Relaxed structures: In2GaAs3

In In2GaAs3, a fraction x of the Ga atoms was replaced by Al. Every composition used one cell of 12 atoms with 2 of these sites, and the atoms and the lattice relaxed.

In2GaAs3 (Cm), relaxed in PBEsol (our DFT code):
{"group": "Cm", "cell": {"a": 7.287, "b": 12.606, "c": 4.191, "beta": 125.11}, "sites": [["As", "2a", 0.4755, 0.5, 0.9756], ["As", "4b", 0.0133, 0.3406, 0.0133], ["Ga", "2a", 0.2487, 0.5, 0.2488], ["In", "4b", 0.2496, 0.164, 0.2495]]}

In4AlGaAs6 (Cm), relaxed in LDA (SIESTA):
{"group": "Cm", "cell": {"a": 7.24, "b": 12.525, "c": 7.24, "beta": 109.57}, "sites": [["Al", "2a", 0.3749, 0, 0.1251], ["As", "2a", 0.0123, 0.5, 0.4875], ["As", "2a", 0.0124, 0, 0.9875], ["As", "4b", 0.4934, 0.1592, 0.0068], ["As", "4b", 0.4938, 0.3405, 0.5061], ["Ga", "2a", 0.3752, 0.5, 0.6246], ["In", "4b", 0.3748, 0.3359, 0.1244], ["In", "4b", 0.3756, 0.1642, 0.6254]]}

In2AlAs3 (Cm), relaxed in PBEsol (our DFT code):
{"group": "Cm", "cell": {"a": 7.278, "b": 12.597, "c": 4.201, "beta": 125.25}, "sites": [["Al", "2a", 0.25, 0.5, 0.2501], ["As", "2a", 0.4745, 0.5, 0.9746], ["As", "4b", 0.013, 0.3407, 0.013], ["In", "4b", 0.2498, 0.1641, 0.2497]]}

In2AlAs3 (Cm), relaxed in LDA (SIESTA):
{"group": "Cm", "cell": {"a": 7.236, "b": 12.524, "c": 4.177, "beta": 125.26}, "sites": [["Al", "2a", 0.2505, 0.5, 0.2508], ["As", "2a", 0.4744, 0.5, 0.9746], ["As", "4b", 0.013, 0.3409, 0.0129], ["In", "4b", 0.2496, 0.1642, 0.2494]]}
